Relaxed structures: SrMnSb2

Biaxial strain was applied to SrMnSb2 in the (001) plane. Positive strain is tensile. The atoms and the rest of the lattice relaxed, so that the only stress is the imposed one.

SrMnSb2 (P4/nmm), spin-polarized, relaxed in r2SCAN (our DFT code):
{"group": "P4/nmm", "origin": 2, "cell": {"a": 4.406, "c": 11.703}, "sites": [["Mn", "2a", 0.25, 0.75, 0], ["Sb", "2b", 0.25, 0.75, 0.5], ["Sb", "2c", 0.25, 0.25, 0.142], ["Sr", "2c", 0.25, 0.25, 0.7252]]}

SrMnSb2 (P4/nmm), spin-polarized, relaxed in PBEsol (VASP):
{"group": "P4/nmm", "origin": 2, "cell": {"a": 4.331, "c": 11.239}, "sites": [["Mn", "2a", 0.25, 0.75, 0], ["Sb", "2b", 0.25, 0.75, 0.5], ["Sb", "2c", 0.25, 0.25, 0.1401], ["Sr", "2c", 0.25, 0.25, 0.7333]]}

SrMnSb2 (P4/nmm), spin-polarized, relaxed in SCAN+rVV10 (VASP):
{"group": "P4/nmm", "origin": 2, "cell": {"a": 4.374, "c": 11.536}, "sites": [["Mn", "2a", 0.25, 0.75, 0], ["Sb", "2b", 0.25, 0.75, 0.5], ["Sb", "2c", 0.25, 0.25, 0.1427], ["Sr", "2c", 0.25, 0.25, 0.7278]]}

SrMnSb2 (P4/nmm), -0.75% biaxial strain in the (001) plane, spin-polarized, relaxed in r2SCAN (our DFT code):
{"group": "P4/nmm", "origin": 2, "cell": {"a": 4.373, "c": 11.758}, "sites": [["Mn", "2a", 0.25, 0.75, 0], ["Sb", "2b", 0.25, 0.75, 0.5], ["Sb", "2c", 0.25, 0.25, 0.1424], ["Sr", "2c", 0.25, 0.25, 0.7246]]}

SrMnSb2 (P4/nmm), -0.75% biaxial strain in the (001) plane, spin-polarized, relaxed in PBEsol (VASP):
{"group": "P4/nmm", "origin": 2, "cell": {"a": 4.298, "c": 11.342}, "sites": [["Mn", "2a", 0.25, 0.75, 0], ["Sb", "2b", 0.25, 0.75, 0.5], ["Sb", "2c", 0.25, 0.25, 0.1402], ["Sr", "2c", 0.25, 0.25, 0.732]]}

SrMnSb2 (P4/nmm), -0.75% biaxial strain in the (001) plane, spin-polarized, relaxed in SCAN+rVV10 (VASP):
{"group": "P4/nmm", "origin": 2, "cell": {"a": 4.342, "c": 11.587}, "sites": [["Mn", "2a", 0.25, 0.75, 0], ["Sb", "2b", 0.25, 0.75, 0.5], ["Sb", "2c", 0.25, 0.25, 0.143], ["Sr", "2c", 0.25, 0.25, 0.7271]]}

SrMnSb2 (P4/nmm), +0.75% biaxial strain in the (001) plane, spin-polarized, relaxed in r2SCAN (our DFT code):
{"group": "P4/nmm", "origin": 2, "cell": {"a": 4.439, "c": 11.639}, "sites": [["Mn", "2a", 0.25, 0.75, 0], ["Sb", "2b", 0.25, 0.75, 0.5], ["Sb", "2c", 0.25, 0.25, 0.1417], ["Sr", "2c", 0.25, 0.25, 0.7261]]}

SrMnSb2 (P4/nmm), +0.75% biaxial strain in the (001) plane, spin-polarized, relaxed in PBEsol (VASP):
{"group": "P4/nmm", "origin": 2, "cell": {"a": 4.363, "c": 11.155}, "sites": [["Mn", "2a", 0.25, 0.75, 0], ["Sb", "2b", 0.25, 0.75, 0.5], ["Sb", "2c", 0.25, 0.25, 0.1398], ["Sr", "2c", 0.25, 0.25, 0.7344]]}

SrMnSb2 (P4/nmm), +0.75% biaxial strain in the (001) plane, spin-polarized, relaxed in SCAN+rVV10 (VASP):
{"group": "P4/nmm", "origin": 2, "cell": {"a": 4.408, "c": 11.476}, "sites": [["Mn", "2a", 0.25, 0.75, 0], ["Sb", "2b", 0.25, 0.75, 0.5], ["Sb", "2c", 0.25, 0.25, 0.1422], ["Sr", "2c", 0.25, 0.25, 0.7286]]}

SrMnSb2 (P4/nmm), +1.5% biaxial strain in the (001) plane, spin-polarized, relaxed in r2SCAN (our DFT code):
{"group": "P4/nmm", "origin": 2, "cell": {"a": 4.472, "c": 11.575}, "sites": [["Mn", "2a", 0.25, 0.75, 0], ["Sb", "2b", 0.25, 0.75, 0.5], ["Sb", "2c", 0.25, 0.25, 0.1413], ["Sr", "2c", 0.25, 0.25, 0.7269]]}

SrMnSb2 (P4/nmm), +1.5% biaxial strain in the (001) plane, spin-polarized, relaxed in PBEsol (VASP):
{"group": "P4/nmm", "origin": 2, "cell": {"a": 4.396, "c": 11.074}, "sites": [["Mn", "2a", 0.25, 0.75, 0], ["Sb", "2b", 0.25, 0.75, 0.5], ["Sb", "2c", 0.25, 0.25, 0.1395], ["Sr", "2c", 0.25, 0.25, 0.7355]]}

SrMnSb2 (P4/nmm), +1.5% biaxial strain in the (001) plane, spin-polarized, relaxed in SCAN+rVV10 (VASP):
{"group": "P4/nmm", "origin": 2, "cell": {"a": 4.441, "c": 11.416}, "sites": [["Mn", "2a", 0.25, 0.75, 0], ["Sb", "2b", 0.25, 0.75, 0.5], ["Sb", "2c", 0.25, 0.25, 0.1417], ["Sr", "2c", 0.25, 0.25, 0.7295]]}

SrMnSb2 (P4/nmm), +1.5% biaxial strain in the (001) plane, other dimensions held, spin-polarized, relaxed in r2SCAN (our DFT code):
{"group": "P4/nmm", "origin": 2, "cell": {"a": 4.472, "c": 11.706}, "sites": [["Mn", "2a", 0.25, 0.75, 0], ["Sb", "2b", 0.25, 0.75, 0.5], ["Sb", "2c", 0.25, 0.25, 0.1405], ["Sr", "2c", 0.25, 0.25, 0.7257]]}

SrMnSb2 (P4/nmm), +1.5% biaxial strain in the (001) plane, other dimensions held, spin-polarized, relaxed in PBEsol (VASP):
{"group": "P4/nmm", "origin": 2, "cell": {"a": 4.396, "c": 11.239}, "sites": [["Mn", "2a", 0.25, 0.75, 0], ["Sb", "2b", 0.25, 0.75, 0.5], ["Sb", "2c", 0.25, 0.25, 0.1383], ["Sr", "2c", 0.25, 0.25, 0.7339]]}

SrMnSb2 (P4/nmm), +1.5% biaxial strain in the (001) plane, other dimensions held, spin-polarized, relaxed in SCAN+rVV10 (VASP):
{"group": "P4/nmm", "origin": 2, "cell": {"a": 4.441, "c": 11.533}, "sites": [["Mn", "2a", 0.25, 0.75, 0], ["Sb", "2b", 0.25, 0.75, 0.5], ["Sb", "2c", 0.25, 0.25, 0.141], ["Sr", "2c", 0.25, 0.25, 0.7283]]}
